Computed properties of KScTi2O6 (Amm2)

KScTi2O6 was derived from KLaHf2O6 (Cm; itself made from BaTiO3 by substitution) by relaxing it anew from a structure of space group Cm, then replacing Hf by Ti, then replacing La by Sc.

We optimised the atoms and lattice with plane-wave PBE in VASP, keeping the symmetry. We then ran r2SCAN (VASP) on the result. For comparison we relaxed it with the machine-learned potential SevenNet-0.

Computing times, on virtual CPUs of a shared server
Method | k-points | One run
PBE (VASP) | 7×7×3 | 2.8 min on 1 CPU
r2SCAN (VASP) | 7×7×3 | 5 min on 1 CPU
SevenNet-0 | n/a | under 1 s on 1 CPU
One run is the wall time to compute the 10-atom cell from scratch, at fixed geometry with those k-points, plus any analysis of its bands, orbitals and charges, which differs between methods.

A machine-learned potential finds that this structure, once disturbed, distorts and gains at least 71 meV per atom.

Property | Method and value
Band gap (eV) | PBE gives 2.50, r2SCAN gives 2.86
Formation energy (eV/atom) | PBE gives −2.901, SevenNet-0 gives −2.930
Volume per atom (Å³) | PBE gives 12.32, SevenNet-0 gives 12.25
Harmonic-mean electron mass (m_e) | PBE gives 5.001
Harmonic-mean hole mass (m_e) | PBE gives 1.72

In PBE the gap is indirect; the valence edge is mainly O p; the conduction edge is mainly Ti d.

At 0 K, SevenNet-0 finds it unstable, with imaginary vibration at the zone centre (down to 95i cm⁻¹).

data_KScTi2O6
_symmetry_space_group_name_H-M 'Amm2'
_symmetry_Int_Tables_number 38
_cell_length_a 7.686
_cell_length_b 5.498
_cell_length_c 5.829
_cell_angle_alpha 90
_cell_angle_beta 90
_cell_angle_gamma 90
loop_
_atom_site_label
_atom_site_fract_x
_atom_site_fract_y
_atom_site_fract_z
O1 0.2802 0.2613 0.2893
O2 0 0 0.5097
O3 0.5 0 0.5438
K1 0 0 0.9977
Sc1 0.5 0 0.8824
Ti1 0.2485 0 0.4835

Sc has 5 O at 1.97 to 2.21 Å.